Relaxed structures: TaPt

The crystal structure of TaPt was changed from P4/mmm to CuPt type, Cmcm or P4/nmm. The composition was held, and the atoms and the lattice relaxed within each structure's symmetry.

TaPt (P4/mmm), relaxed in rMS-RPBEl (VASP):
{"group": "P4/mmm", "cell": {"a": 2.791, "c": 4.089}, "sites": [["Pt", "1d", 0.5, 0.5, 0.5], ["Ta", "1a", 0, 0, 0]]}

TaPt (R-3m), relaxed in PBEsol (our DFT code):
{"group": "R-3m", "cell": {"a": 2.833, "c": 13.92}, "sites": [["Pt", "3b", 0, 0, 0.5], ["Ta", "3a", 0, 0, 0]]}

TaPt (R-3m), relaxed in rMS-RPBEl (VASP):
{"group": "R-3m", "cell": {"a": 2.834, "c": 13.953}, "sites": [["Pt", "3b", 0, 0, 0.5], ["Ta", "3a", 0, 0, 0]]}

TaPt (Cmcm), relaxed in rMS-RPBEl (VASP):
{"group": "Cmcm", "cell": {"a": 2.789, "b": 10.408, "c": 4.512}, "sites": [["Pt", "4c", 0, 0.4199, 0.75], ["Ta", "4c", 0, 0.1562, 0.75]]}

TaPt (P4/nmm), relaxed in rMS-RPBEl (VASP):
{"group": "P4/nmm", "origin": 2, "cell": {"a": 3.34, "c": 5.919}, "sites": [["Pt", "2c", 0.25, 0.25, 0.3658], ["Ta", "2c", 0.25, 0.25, 0.8512]]}
